Relaxed structures: Ni3Zn4

In Ni3Zn4, one Zn atom in 16 (next to 9 Ni and 3 Zn) was replaced by Al, In or Au. All runs used one cell of 28 atoms, in which the atoms and the lattice relaxed.

Ni3Zn4 (P63/m), relaxed in r2SCAN (our DFT code):
{"group": "P6_3/m", "cell": {"a": 6.821, "c": 4.15}, "sites": [["Ni", "6h", 0.098, 0.6241, 0.75], ["Zn", "2c", "1/3", "2/3", 0.25], ["Zn", "6h", 0.0427, 0.7921, 0.25]]}

Ni3Zn4 (P63/m), relaxed in PBEsol (our DFT code):
{"group": "P6_3/m", "cell": {"a": 6.797, "c": 4.138}, "sites": [["Ni", "6h", 0.098, 0.4741, 0.25], ["Zn", "2d", "1/3", "2/3", 0.75], ["Zn", "6h", 0.0427, 0.2503, 0.75]]}

Ni3Zn4 (P63/m), relaxed in SG4 (VASP):
{"group": "P6_3/m", "cell": {"a": 6.808, "c": 4.146}, "sites": [["Ni", "6h", 0.098, 0.4745, 0.25], ["Zn", "2d", "1/3", "2/3", 0.75], ["Zn", "6h", 0.043, 0.25, 0.75]]}

Ni3Zn4 (P63/m), relaxed in HSE06 (our DFT code):
{"group": "P6_3/m", "cell": {"a": 6.893, "c": 4.179}, "sites": [["Ni", "6h", 0.0974, 0.6261, 0.25], ["Zn", "2d", "1/3", "2/3", 0.75], ["Zn", "6h", 0.0411, 0.7878, 0.75]]}

Al substituting for Zn (next to 9 Ni and 3 Zn) in Ni3Zn4 (P63/m), 1 in 16, relaxed in r2SCAN (our DFT code):
{"group": "P-6", "cell": {"a": 6.831, "c": 8.282}, "sites": [["Al", "1a", 0, 0, 0], ["Ni", "3j", 0.1397, 0.7126, 0], ["Ni", "3k", 0.1412, 0.7097, 0.5], ["Ni", "6l", 0.0411, 0.2349, 0.2482], ["Zn", "1b", 0, 0, 0.5], ["Zn", "2h", "1/3", "2/3", 0.249], ["Zn", "3j", 0.4223, 0.1259, 0], ["Zn", "3k", 0.4156, 0.1248, 0.5], ["Zn", "6l", 0.4573, 0.3755, 0.2508]]}

Al substituting for Zn (next to 9 Ni and 3 Zn) in Ni3Zn4 (P63/m), 1 in 16, relaxed in PBEsol (our DFT code):
{"group": "P-6", "cell": {"a": 6.811, "c": 8.258}, "sites": [["Al", "1a", 0, 0, 0], ["Ni", "3j", 0.1403, 0.7129, 0], ["Ni", "3k", 0.1413, 0.7098, 0.5], ["Ni", "6l", 0.0413, 0.2349, 0.2484], ["Zn", "1b", 0, 0, 0.5], ["Zn", "2h", "1/3", "2/3", 0.2492], ["Zn", "3j", 0.4229, 0.1261, 0], ["Zn", "3k", 0.416, 0.1252, 0.5], ["Zn", "6l", 0.4576, 0.3754, 0.2507]]}

Al substituting for Zn (next to 9 Ni and 3 Zn) in Ni3Zn4 (P63/m), 1 in 16, relaxed in SG4 (VASP):
{"group": "P-6", "cell": {"a": 6.82, "c": 8.273}, "sites": [["Al", "1a", 0, 0, 0], ["Ni", "3j", 0.1405, 0.7131, 0], ["Ni", "3k", 0.1416, 0.7102, 0.5], ["Ni", "6l", 0.0417, 0.2349, 0.2484], ["Zn", "1b", 0, 0, 0.5], ["Zn", "2h", "1/3", "2/3", 0.2491], ["Zn", "3j", 0.4228, 0.1266, 0], ["Zn", "3k", 0.4163, 0.1258, 0.5], ["Zn", "6l", 0.4582, 0.3757, 0.2507]]}

Al substituting for Zn (next to 9 Ni and 3 Zn) in Ni3Zn4 (P63/m), 1 in 16, relaxed in HSE06 (our DFT code):
{"group": "P-6", "cell": {"a": 6.896, "c": 8.344}, "sites": [["Al", "1a", 0, 0, 0], ["Ni", "3j", 0.1362, 0.7117, 0], ["Ni", "3k", 0.1395, 0.7084, 0.5], ["Ni", "6l", 0.0392, 0.2343, 0.247], ["Zn", "1b", 0, 0, 0.5], ["Zn", "2h", "1/3", "2/3", 0.2482], ["Zn", "3j", 0.4201, 0.1222, 0], ["Zn", "3k", 0.4126, 0.1203, 0.5], ["Zn", "6l", 0.4535, 0.3742, 0.2512]]}

In substituting for Zn (next to 9 Ni and 3 Zn) in Ni3Zn4 (P63/m), 1 in 16, relaxed in r2SCAN (our DFT code):
{"group": "P-6", "cell": {"a": 6.882, "c": 8.338}, "sites": [["In", "1a", 0, 0, 0], ["Ni", "3j", 0.1458, 0.7087, 0], ["Ni", "3k", 0.1408, 0.7082, 0.5], ["Ni", "6l", 0.0427, 0.2425, 0.2549], ["Zn", "1b", 0, 0, 0.5], ["Zn", "2h", "1/3", "2/3", 0.2516], ["Zn", "3j", 0.4302, 0.1258, 0], ["Zn", "3k", 0.4175, 0.1259, 0.5], ["Zn", "6l", 0.4543, 0.3732, 0.2508]]}

In substituting for Zn (next to 9 Ni and 3 Zn) in Ni3Zn4 (P63/m), 1 in 16, relaxed in PBEsol (our DFT code):
{"group": "P-6", "cell": {"a": 6.858, "c": 8.314}, "sites": [["In", "1a", 0, 0, 0], ["Ni", "3j", 0.1459, 0.709, 0], ["Ni", "3k", 0.1411, 0.7086, 0.5], ["Ni", "6l", 0.0427, 0.242, 0.2548], ["Zn", "1b", 0, 0, 0.5], ["Zn", "2h", "1/3", "2/3", 0.2515], ["Zn", "3j", 0.4304, 0.1262, 0], ["Zn", "3k", 0.418, 0.1263, 0.5], ["Zn", "6l", 0.4549, 0.3734, 0.2508]]}

In substituting for Zn (next to 9 Ni and 3 Zn) in Ni3Zn4 (P63/m), 1 in 16, relaxed in SG4 (VASP):
{"group": "P-6", "cell": {"a": 6.866, "c": 8.328}, "sites": [["In", "1a", 0, 0, 0], ["Ni", "3j", 0.1459, 0.7092, 0], ["Ni", "3k", 0.1413, 0.7089, 0.5], ["Ni", "6l", 0.0432, 0.2421, 0.2547], ["Zn", "1b", 0, 0, 0.5], ["Zn", "2h", "1/3", "2/3", 0.2515], ["Zn", "3j", 0.4302, 0.1267, 0], ["Zn", "3k", 0.4181, 0.1268, 0.5], ["Zn", "6l", 0.4556, 0.3736, 0.2508]]}

In substituting for Zn (next to 9 Ni and 3 Zn) in Ni3Zn4 (P63/m), 1 in 16, relaxed in HSE06 (our DFT code):
{"group": "P-6", "cell": {"a": 6.947, "c": 8.401}, "sites": [["In", "1a", 0, 0, 0], ["Ni", "3j", 0.1434, 0.7075, 0], ["Ni", "3k", 0.1384, 0.7064, 0.5], ["Ni", "6l", 0.041, 0.2427, 0.2537], ["Zn", "1b", 0, 0, 0.5], ["Zn", "2h", "1/3", "2/3", 0.2515], ["Zn", "3j", 0.4274, 0.1221, 0], ["Zn", "3k", 0.4142, 0.121, 0.5], ["Zn", "6l", 0.4505, 0.3718, 0.2509]]}

Au substituting for Zn (next to 9 Ni and 3 Zn) in Ni3Zn4 (P63/m), 1 in 16, relaxed in r2SCAN (our DFT code):
{"group": "P-6", "cell": {"a": 6.842, "c": 8.373}, "sites": [["Au", "1a", 0, 0, 0], ["Ni", "3j", 0.1426, 0.7048, 0], ["Ni", "3k", 0.1412, 0.7083, 0.5], ["Ni", "6l", 0.0446, 0.2394, 0.2557], ["Zn", "1b", 0, 0, 0.5], ["Zn", "2h", "1/3", "2/3", 0.2503], ["Zn", "3j", 0.4206, 0.1267, 0], ["Zn", "3k", 0.4172, 0.1262, 0.5], ["Zn", "6l", 0.4583, 0.3756, 0.2505]]}

Au substituting for Zn (next to 9 Ni and 3 Zn) in Ni3Zn4 (P63/m), 1 in 16, relaxed in PBEsol (our DFT code):
{"group": "P-6", "cell": {"a": 6.819, "c": 8.346}, "sites": [["Au", "1a", 0, 0, 0], ["Ni", "3j", 0.1428, 0.7055, 0], ["Ni", "3k", 0.1414, 0.7085, 0.5], ["Ni", "6l", 0.0446, 0.2392, 0.2554], ["Zn", "1b", 0, 0, 0.5], ["Zn", "2h", "1/3", "2/3", 0.2503], ["Zn", "3j", 0.421, 0.1271, 0], ["Zn", "3k", 0.4174, 0.1265, 0.5], ["Zn", "6l", 0.4586, 0.3757, 0.2505]]}

Au substituting for Zn (next to 9 Ni and 3 Zn) in Ni3Zn4 (P63/m), 1 in 16, relaxed in SG4 (VASP):
{"group": "P-6", "cell": {"a": 6.827, "c": 8.358}, "sites": [["Au", "1a", 0, 0, 0], ["Ni", "3j", 0.143, 0.7062, 0], ["Ni", "3k", 0.1416, 0.7089, 0.5], ["Ni", "6l", 0.0449, 0.239, 0.255], ["Zn", "1b", 0, 0, 0.5], ["Zn", "2h", "1/3", "2/3", 0.2503], ["Zn", "3j", 0.421, 0.1276, 0], ["Zn", "3k", 0.4176, 0.127, 0.5], ["Zn", "6l", 0.4592, 0.376, 0.2505]]}

Au substituting for Zn (next to 9 Ni and 3 Zn) in Ni3Zn4 (P63/m), 1 in 16, relaxed in HSE06 (our DFT code):
{"group": "P-6", "cell": {"a": 6.908, "c": 8.438}, "sites": [["Au", "1a", 0, 0, 0], ["Ni", "3j", 0.1401, 0.7027, 0], ["Ni", "3k", 0.1384, 0.7065, 0.5], ["Ni", "6l", 0.043, 0.2402, 0.2557], ["Zn", "1b", 0, 0, 0.5], ["Zn", "2h", "1/3", "2/3", 0.2503], ["Zn", "3j", 0.4162, 0.1224, 0], ["Zn", "3k", 0.4147, 0.1219, 0.5], ["Zn", "6l", 0.4542, 0.374, 0.2502]]}
